Relaxed structures: HgAsP

In HgAsP, one P atom in 9 was replaced by Te or Pb. All runs used one cell of 27 atoms, in which the atoms and the lattice relaxed.

HgAsP (P3m1), relaxed in rVV10:
{"group": "P3m1", "cell": {"a": 3.492, "c": 7.448}, "sites": [["As", "1c", "2/3", "1/3", 0.4213], ["Hg", "1a", 0, 0, 0.0017], ["P", "1b", "1/3", "2/3", 0.5991]]}

Te substituting for P in HgAsP (P3m1), 1 in 9, relaxed in r2SCAN+D3(BJ):
{"group": "R3m", "cell": {"a": 10.332, "c": 21.756}, "sites": [["As", "9b", 0.2203, 0.1101, 0.3598], ["As", "9b", 0.2205, 0.4411, 0.3639], ["As", "9b", 0.222, 0.111, 0.0273], ["Hg", "9b", 0.0747, 0.5374, 0.5569], ["Hg", "9b", 0.0979, 0.549, 0.8904], ["Hg", "9b", 0.1101, 0.5551, 0.2203], ["P", "3a", 0, 0, 0.0872], ["P", "3a", 0, 0, 0.4209], ["P", "18c", 0.0046, 0.3341, 0.0868], ["Te", "3a", 0, 0, 0.782]]}

Te substituting for P in HgAsP (P3m1), 1 in 9, relaxed in rVV10:
{"group": "R3m", "cell": {"a": 10.602, "c": 21.919}, "sites": [["As", "9b", 0.2177, 0.4355, 0.3613], ["As", "9b", 0.2201, 0.1101, 0.3604], ["As", "9b", 0.2221, 0.1111, 0.0271], ["Hg", "9b", 0.0879, 0.5439, 0.5601], ["Hg", "9b", 0.1061, 0.553, 0.8891], ["Hg", "9b", 0.1105, 0.5553, 0.2218], ["P", "3a", 0, 0, 0.0874], ["P", "3a", 0, 0, 0.422], ["P", "18c", 0.0039, 0.3343, 0.087], ["Te", "3a", 0, 0, 0.7755]]}

Pb substituting for P in HgAsP (P3m1), 1 in 9, relaxed in r2SCAN+D3(BJ):
{"group": "R3m", "cell": {"a": 10.466, "c": 21.132}, "sites": [["As", "9b", 0.2201, 0.11, 0.6984], ["As", "9b", 0.2218, 0.4436, 0.6926], ["As", "9b", 0.222, 0.444, 0.0268], ["Hg", "9b", 0.0604, 0.5302, 0.5584], ["Hg", "9b", 0.094, 0.547, 0.8878], ["Hg", "9b", 0.1093, 0.2185, 0.5535], ["P", "3a", 0, 0, 0.086], ["P", "3a", 0, 0, 0.4209], ["P", "18c", 0.0028, 0.3349, 0.0856], ["Pb", "3a", 0, 0, 0.7936]]}

Pb substituting for P in HgAsP (P3m1), 1 in 9, relaxed in rVV10:
{"group": "R3m", "cell": {"a": 10.737, "c": 21.29}, "sites": [["As", "9b", 0.2209, 0.4419, 0.6953], ["As", "9b", 0.2216, 0.4432, 0.0256], ["As", "9b", 0.222, 0.111, 0.6948], ["Hg", "9b", 0.072, 0.536, 0.8945], ["Hg", "9b", 0.1046, 0.5523, 0.22], ["Hg", "9b", 0.1107, 0.2214, 0.8878], ["P", "3a", 0, 0, 0.4193], ["P", "3a", 0, 0, 0.7566], ["P", "18c", 0.0017, 0.335, 0.4192], ["Pb", "3a", 0, 0, 0.1215]]}
